Computed properties of CdGa2SiO6 (P-3m1)

This crystal was derived from CdGa2SnO6 (P-3m1; itself made from InGaO3 by substitution) by replacing Sn by Si.

How was it computed?
Structure relaxed by PBE+D3(BJ) in the program VASP.

Computing times, on virtual CPUs of a shared server
Method | k-points | One run
PBE+D3(BJ) (VASP) | 12×12×3 | 4.1 min on 1 CPU
One run is the wall time to compute the 10-atom cell from scratch, at fixed geometry with those k-points, plus any analysis of its bands, orbitals and charges, which differs between methods.

Where are the atoms?
The crystal is trigonal (P-3m1). Its primitive cell in POSCAR format:
CdGa2SiO6
1.0
1.5101 2.6155 0
-3.0202 0 0
0 0 14.5854
O Ga Cd Si
6 2 1 1
Direct
0.6667 0.3333 0.4438
0.3333 0.6667 0.9019
0.3333 0.6667 0.5562
0.6667 0.3333 0.0981
0 0 0.2696
0 0 0.7304
0.3333 0.6667 0.7795
0.6667 0.3333 0.2205
0 0 0
0 0 0.5

Cd has 6 O at 2.26 Å; Ga has 4 O at 1.79 to 1.89 Å; Si has 6 O at 1.93 Å.

What does the calculation predict?
Band gap (eV): PBE+D3(BJ) gives 0.39
Formation energy (eV/atom): PBE+D3(BJ) gives −1.677
Volume per atom (Å³): PBE+D3(BJ) gives 11.52
Harmonic-mean electron mass (m_e): PBE+D3(BJ) gives 0.241
Harmonic-mean hole mass (m_e): PBE+D3(BJ) gives 1.25

In PBE+D3(BJ) the gap is direct; the valence edge is mainly O p; the conduction edge is mainly O s, Ga s and Si s.